Relaxed structures: Cr5BSi3

In Cr5BSi3, one Cr atom in 20 (8-fold site) was replaced by Ti or Nb. All runs used one cell of 36 atoms, in which the atoms and the lattice relaxed.

Cr5BSi3 (P63/mcm), spin-polarized, relaxed in PBEsol:
{"group": "P6_3/mcm", "cell": {"a": 6.943, "c": 4.634}, "sites": [["B", "2b", 0, 0, 0], ["Cr", "4d", "1/3", "2/3", 0], ["Cr", "6g", 0, 0.2464, 0.75], ["Si", "6g", 0, 0.4, 0.25]]}

Cr5BSi3 (P63/mcm), spin-polarized, relaxed in r2SCAN (doubtful):
{"group": "P6_3/mcm", "cell": {"a": 6.982, "c": 4.711}, "sites": [["B", "2b", 0, 0, 0], ["Cr", "4d", "1/3", "2/3", 0], ["Cr", "6g", 0, 0.2469, 0.25], ["Si", "6g", 0, 0.4014, 0.75]]}

Ti substituting for Cr (8-fold site) in Cr5BSi3 (P63/mcm), 1 in 20, spin-polarized, relaxed in PBEsol:
{"group": "P312", "cell": {"a": 6.954, "c": 9.354}, "sites": [["B", "1a", 0, 0, 0], ["B", "1b", 0, 0, 0.5], ["B", "2g", 0, 0, 0.2491], ["Cr", "1d", "1/3", "2/3", 0.5], ["Cr", "1e", "2/3", "1/3", 0], ["Cr", "1f", "2/3", "1/3", 0.5], ["Cr", "2h", "1/3", "2/3", 0.2525], ["Cr", "2i", "2/3", "1/3", 0.252], ["Cr", "6l", 0.0031, 0.2494, 0.1246], ["Cr", "6l", 0.2442, 0, 0.6244], ["Si", "6l", 0.3999, 0.0001, 0.3761], ["Si", "6l", 0.4011, 0.0066, 0.8681], ["Ti", "1c", "1/3", "2/3", 0]]}

Ti substituting for Cr (8-fold site) in Cr5BSi3 (P63/mcm), 1 in 20, spin-polarized, relaxed in r2SCAN (doubtful):
{"group": "P312", "cell": {"a": 6.999, "c": 9.473}, "sites": [["B", "1a", 0, 0, 0], ["B", "1b", 0, 0, 0.5], ["B", "2g", 0, 0, 0.2482], ["Cr", "1d", "1/3", "2/3", 0.5], ["Cr", "1e", "2/3", "1/3", 0], ["Cr", "1f", "2/3", "1/3", 0.5], ["Cr", "2h", "1/3", "2/3", 0.2516], ["Cr", "2i", "2/3", "1/3", 0.2519], ["Cr", "6l", 0.0009, 0.2463, 0.6239], ["Cr", "6l", 0.0031, 0.2502, 0.124], ["Si", "6l", 0.402, 0.0004, 0.3759], ["Si", "6l", 0.402, 0.0069, 0.8676], ["Ti", "1c", "1/3", "2/3", 0]]}

Nb substituting for Cr (8-fold site) in Cr5BSi3 (P63/mcm), 1 in 20, spin-polarized, relaxed in PBEsol:
{"group": "P312", "cell": {"a": 6.964, "c": 9.421}, "sites": [["B", "1a", 0, 0, 0], ["B", "1b", 0, 0, 0.5], ["B", "2g", 0, 0, 0.2522], ["Cr", "1d", "1/3", "2/3", 0.5], ["Cr", "1e", "2/3", "1/3", 0], ["Cr", "1f", "2/3", "1/3", 0.5], ["Cr", "2h", "1/3", "2/3", 0.2557], ["Cr", "2i", "2/3", "1/3", 0.2536], ["Cr", "6l", 0.0002, 0.2447, 0.6233], ["Cr", "6l", 0.0029, 0.2467, 0.1262], ["Nb", "1c", "1/3", "2/3", 0], ["Si", "6l", 0.3999, 0.0007, 0.3767], ["Si", "6l", 0.4019, 0.0099, 0.8655]]}

Nb substituting for Cr (8-fold site) in Cr5BSi3 (P63/mcm), 1 in 20, spin-polarized, relaxed in r2SCAN (doubtful):
{"group": "P312", "cell": {"a": 7.03, "c": 9.548}, "sites": [["B", "1a", 0, 0, 0], ["B", "1b", 0, 0, 0.5], ["B", "2g", 0, 0, 0.2529], ["Cr", "1d", "1/3", "2/3", 0.5], ["Cr", "1e", "2/3", "1/3", 0], ["Cr", "1f", "2/3", "1/3", 0.5], ["Cr", "2h", "1/3", "2/3", 0.2562], ["Cr", "2i", "2/3", "1/3", 0.2525], ["Cr", "6l", 0.2456, 0.001, 0.126], ["Cr", "6l", 0.247, 0.0004, 0.622], ["Nb", "1c", "1/3", "2/3", 0], ["Si", "6l", 0.4019, 0.0007, 0.3761], ["Si", "6l", 0.4029, 0.0073, 0.8662]]}
